Relaxed structures: W3Mo2Ge2Si8

In W3Mo2Ge2Si8, one Ge atom in 6 was replaced by Zn or In. All runs used one cell of 45 atoms, in which the atoms and the lattice relaxed.

W3Mo2Ge2Si8 (C2/m), relaxed in PBEsol:
{"group": "C2/m", "cell": {"a": 7.888, "b": 4.555, "c": 12.044, "beta": 109.08}, "sites": [["Ge", "4i", 0.2318, 0, 0.7989], ["Mo", "4i", 0.1993, 0.5, 0.4017], ["Si", "4i", 0.0387, 0, 0.4029], ["Si", "4i", 0.0632, 0.5, 0.7991], ["Si", "4i", 0.1347, 0.5, 0.5995], ["Si", "4i", 0.165, 0, 0.0025], ["W", "2b", 0, 0.5, 0], ["W", "4i", 0.1016, 0, 0.2009]]}

Zn substituting for Ge in W3Mo2Ge2Si8 (C2/m), 1 in 6, relaxed in r2SCAN:
45
Lattice="7.9118 0 0.0021 3.9559 6.841 0.0011 -3.9528 0 11.3986" pbc="T T T"
W 3.972 0 0.039
Si 5.253 2.285 0.026
W 7.91 2.283 0.015
W 3.954 4.558 0.014
Si 9.209 4.556 0.027
W 0.012 0 2.287
Si 2.658 0 2.291
Ge 5.288 0 2.291
Ge 1.332 2.279 2.286
W 3.966 2.283 2.294
Si 6.618 2.282 2.291
Si 2.662 4.559 2.29
Ge 5.288 4.562 2.287
W 7.922 4.558 2.295
Si -1.291 0 4.596
Si 1.308 0 4.571
Mo 3.949 0 4.578
Mo -0.01 2.282 4.571
Si 2.67 2.282 4.597
Si 5.266 2.279 4.573
Si 1.31 4.562 4.572
Mo 3.945 4.559 4.572
Si 6.626 4.559 4.598
Mo 0.032 0 6.784
Si 2.646 0 6.84
Si 1.294 2.285 6.81
Mo 3.969 2.283 6.811
Si 5.25 4.556 6.811
Mo 7.925 4.558 6.812
Si 5.26 0 6.869
Si 6.613 2.256 6.86
Si 2.657 4.585 6.859
Zn -1.346 0 9.107
Si 1.217 0 9.11
W 3.901 0 9.113
Si 5.269 2.232 9.111
W 0.016 2.324 9.112
Ge 2.623 2.277 9.108
W 3.972 4.517 9.113
Si 1.313 4.609 9.11
Ge 6.579 4.564 9.109
Si -1.29 2.257 11.344
Si 2.666 4.584 11.345
Si -2.646 0 11.369
Si 2.657 0 11.366

Zn substituting for Ge in W3Mo2Ge2Si8 (C2/m), 1 in 6, relaxed in PBEsol:
45
Lattice="7.9158 0 0.0018 3.9579 6.8169 0.0009 -3.9553 0 11.3574" pbc="T T T"
W 3.973 0 0.037
Si 5.259 2.277 0.024
W 7.914 2.275 0.014
W 3.957 4.542 0.013
Si 9.217 4.54 0.025
W 0.011 0 2.279
Si 2.658 0 2.283
Ge 5.291 0 2.284
Ge 1.333 2.271 2.279
W 3.968 2.274 2.285
Si 6.619 2.273 2.283
Si 2.661 4.544 2.283
Ge 5.291 4.546 2.279
W 7.926 4.542 2.286
Si -1.295 0 4.579
Si 1.311 0 4.554
Mo 3.95 0 4.563
Mo -0.011 2.274 4.556
Si 2.669 2.273 4.579
Si 5.27 2.271 4.557
Si 1.313 4.546 4.556
Mo 3.947 4.542 4.556
Si 6.627 4.544 4.58
Mo 0.031 0 6.76
Si 2.645 0 6.815
Si 5.266 0 6.845
Si 1.296 2.277 6.786
Mo 3.971 2.275 6.786
Si 6.614 2.251 6.832
Si 5.254 4.54 6.787
Mo 7.929 4.542 6.787
Si 2.656 4.566 6.831
Zn -1.346 0 9.074
Si 1.216 0 9.076
W 3.904 0 9.079
Si 5.274 2.224 9.076
W 0.015 2.314 9.078
Ge 2.623 2.269 9.074
W 3.973 4.503 9.079
Ge 6.581 4.548 9.075
Si 1.316 4.593 9.075
Si -2.644 0 11.327
Si 2.654 0 11.326
Si -1.294 2.252 11.307
Si 2.664 4.565 11.308

In substituting for Ge in W3Mo2Ge2Si8 (C2/m), 1 in 6, relaxed in r2SCAN:
45
Lattice="7.9363 0 0.0033 3.9682 6.8715 0.0017 -3.9634 0 11.4453" pbc="T T T"
Si 5.274 2.296 0.041
W 7.936 2.292 0.02
W 3.968 4.579 0.018
Si 9.242 4.576 0.043
Si 1.275 0 0.061
W 4.003 0 0.065
W 0.012 0 2.31
Si 2.673 0 2.305
Ge 5.308 0 2.311
Ge 1.336 2.292 2.302
W 3.981 2.293 2.306
Si 6.643 2.293 2.304
Si 2.674 4.578 2.302
Ge 5.304 4.579 2.304
W 7.949 4.578 2.308
Si -1.285 0 4.608
Si 1.318 0 4.579
Mo 3.958 0 4.589
Mo -0.009 2.293 4.591
Si 2.682 2.294 4.612
Si 5.281 2.293 4.585
Si 1.313 4.578 4.584
Mo 3.959 4.578 4.593
Si 6.651 4.578 4.614
Mo 0.051 0 6.788
Si 5.232 0 6.804
Si 1.301 2.296 6.826
Mo 3.982 2.293 6.834
Si 5.269 4.575 6.828
Mo 7.95 4.579 6.836
Si 2.652 0 6.857
Si 6.637 2.277 6.874
Si 2.669 4.595 6.873
In -1.366 0 9.137
W 3.879 0 9.149
W 0.03 2.348 9.148
Ge 2.637 2.287 9.147
Ge 6.605 4.585 9.149
Si 1.292 0 9.152
Si 5.249 2.318 9.152
W 3.999 4.523 9.15
Si 1.281 4.553 9.15
Si 2.666 0 11.425
Si -1.286 2.277 11.406
Si 2.682 4.594 11.407

In substituting for Ge in W3Mo2Ge2Si8 (C2/m), 1 in 6, relaxed in PBEsol:
45
Lattice="7.9391 0 0.003 3.9696 6.8466 0.0015 -3.9652 0 11.4032" pbc="T T T"
Si 5.279 2.287 0.038
W 7.939 2.284 0.019
W 3.97 4.563 0.017
Si 9.248 4.559 0.039
Si 1.28 0 0.058
W 4.004 0 0.064
W 0.012 0 2.302
Si 2.672 0 2.298
Ge 5.312 0 2.305
Ge 1.337 2.284 2.295
W 3.982 2.285 2.298
Si 6.643 2.285 2.297
Si 2.673 4.562 2.295
Ge 5.307 4.563 2.296
W 7.952 4.561 2.299
Si -1.288 0 4.591
Si 1.321 0 4.562
Mo 3.959 0 4.572
Mo -0.01 2.285 4.575
Si 2.681 2.285 4.595
Si 5.285 2.285 4.569
Si 1.316 4.562 4.568
Mo 3.96 4.562 4.576
Si 6.65 4.562 4.596
Mo 0.051 0 6.763
Si 2.651 0 6.831
Si 5.237 0 6.78
Si 1.303 2.287 6.803
Mo 3.984 2.284 6.81
Si 6.637 2.27 6.847
Si 2.667 4.576 6.845
Si 5.273 4.559 6.804
Mo 7.953 4.563 6.811
In -1.365 0 9.104
Si 1.29 0 9.116
W 3.882 0 9.115
W 0.029 2.339 9.114
Ge 2.635 2.279 9.112
Si 5.254 2.307 9.116
Si 1.284 4.539 9.115
W 3.998 4.508 9.116
Ge 6.605 4.568 9.113
Si 2.663 0 11.384
Si -1.29 2.27 11.366
Si 2.679 4.576 11.368
